Relaxed structures: BaSnO3

In BaSnO3, a fraction x of the Sn atoms was replaced by Pb. Every composition used one cell of 10 atoms with 2 of these sites, and the atoms and the lattice relaxed.

BaSnO3 (R-3), relaxed in TM (VASP):
{"group": "R-3", "cell": {"a": 5.717, "c": 17.128}, "sites": [["Ba", "6c", 0, 0, 0.1276], ["O", "18f", 0.0099, 0.4213, 0.9285], ["Sn", "6c", 0, 0, 0.3392]]}

Ba2SnPbO6 (R3), relaxed in PBEsol (our DFT code):
{"group": "R3", "cell": {"a": 5.808, "c": 17.065}, "sites": [["Ba", "3a", 0, 0, 0.1275], ["Ba", "3a", 0, 0, 0.8685], ["O", "9b", 0.0263, 0.6121, 0.9285], ["O", "9b", 0.0789, 0.3341, 0.4065], ["Pb", "3a", 0, 0, 0.6583], ["Sn", "3a", 0, 0, 0.3407]]}

Ba2SnPbO6 (R3), relaxed in TM (VASP):
{"group": "R3", "cell": {"a": 5.841, "c": 17.04}, "sites": [["Ba", "3a", 0, 0, 0.1259], ["Ba", "3a", 0, 0, 0.8695], ["O", "9b", 0.0266, 0.6071, 0.9275], ["O", "9b", 0.085, 0.334, 0.4077], ["Pb", "3a", 0, 0, 0.658], ["Sn", "3a", 0, 0, 0.3411]]}

BaPbO3 (R-3), relaxed in r2SCAN (our DFT code):
{"group": "R-3", "cell": {"a": 5.929, "c": 17.229}, "sites": [["Ba", "6c", 0, 0, 0.1298], ["O", "18f", 0.015, 0.4129, 0.9265], ["Pb", "6c", 0, 0, 0.3424]]}

BaPbO3 (R-3), relaxed in PBEsol (our DFT code):
{"group": "R-3", "cell": {"a": 5.919, "c": 17.062}, "sites": [["Ba", "6c", 0, 0, 0.1302], ["O", "18f", 0.0162, 0.4115, 0.9256], ["Pb", "6c", 0, 0, 0.3429]]}
